Magnetic moments of LuCo4B (P6/mmm)

The starting structure is Materials Project mp-1210782.

Method
VASP relaxed the atoms and the lattice in PBE, with PBE PAW potentials (B, Co, Lu_3), a 520 eV cutoff, Gaussian smearing of 0.1 eV and 6×6×4 k-points along the computed cell's own vectors. The spins are collinear and spin–orbit coupling is left out, so no moment has an orbital part. An atom's moment is the part within a sphere round it, so the atoms' moments needn't add up to the cell's. In a test, such moments on V to Ni lay typically 0.2 to 0.4 μB from measured ordered moments. In a test, a search of spin orders like the one below ended with antiparallel spins for three in four known antiferromagnets, and with parallel ones for seven in eight ferromagnets.

Computing times, on virtual CPUs of a shared Intel Xeon server
Method | k-points | Work | Runs | Total CPU time
PBE (VASP) | 6×6×4 | 1 cell of 12 atoms, relaxed | 8 | 10 h
A total includes any relaxation, mostly from another method's geometry, and further runs for band edges, spin states, other properties or references, whose cells and meshes can differ.

A machine-learned potential finds that the relaxed structure, once disturbed, distorts and gains about 6 meV per atom or more. The PBE formation energy is against the pure elements, each relaxed by the same method, and has no fitted corrections. In a test on known compounds, such values lay typically 0.05 eV per atom from measured enthalpies, and over 0.18 in one case of ten. It doesn't show whether the crystal is stable against other compounds.

Structure
The crystal is hexagonal (P6/mmm). Its 12-atom cell in JSON:
{"lattice_angstrom": [[2.4748, -4.2865, 0.0], [2.4748, 4.2865, 0.0], [0.0, 0.0, 6.8098]], "species": ["B", "B", "Co", "Co", "Co", "Co", "Co", "Co", "Co", "Co", "Lu", "Lu"], "fractional": [[0.6667, 0.3333, 0.0], [0.3333, 0.6667, 0.0], [0.6667, 0.3333, 0.5], [0.3333, 0.6667, 0.5], [0.0, 0.5, 0.2126], [0.0, 0.5, 0.7874], [0.5, 0.5, 0.2126], [0.5, 0.5, 0.7874], [0.5, 0.0, 0.2126], [0.5, 0.0, 0.7874], [0.0, 0.0, 0.5], [0.0, 0.0, 0.0]]}

Spin moments in μB, in the same order of atoms:
PBE: −0.04 −0.04 1.64 1.64 0.83 0.83 0.83 0.83 0.83 0.83 −0.18 −0.19

Results
Net spin moment of the 12-atom cell: PBE gives 7.65 μB
Formation energy: PBE gives −0.331 eV/atom
Volume: PBE gives 12.04 Å³ per atom

In PBE the state given has parallel spins, and no gap or one of under 0.1 eV. Its spins started with sizes of 2.5 μB on Co. The crystal was first relaxed from a start with parallel spins, and two other patterns of signs were then tried at that geometry. The first state is the one given. The nearest other had antiparallel spins that cancel, and lay 19 meV per atom of Co above it. An order that wasn't tried may lie lower. The relaxation kept the symmetry of the atoms and their starting spins. Any distortions of under 0.02 Å were then averaged out. The crystal started in the space group Cmmm and ended in P6/mmm.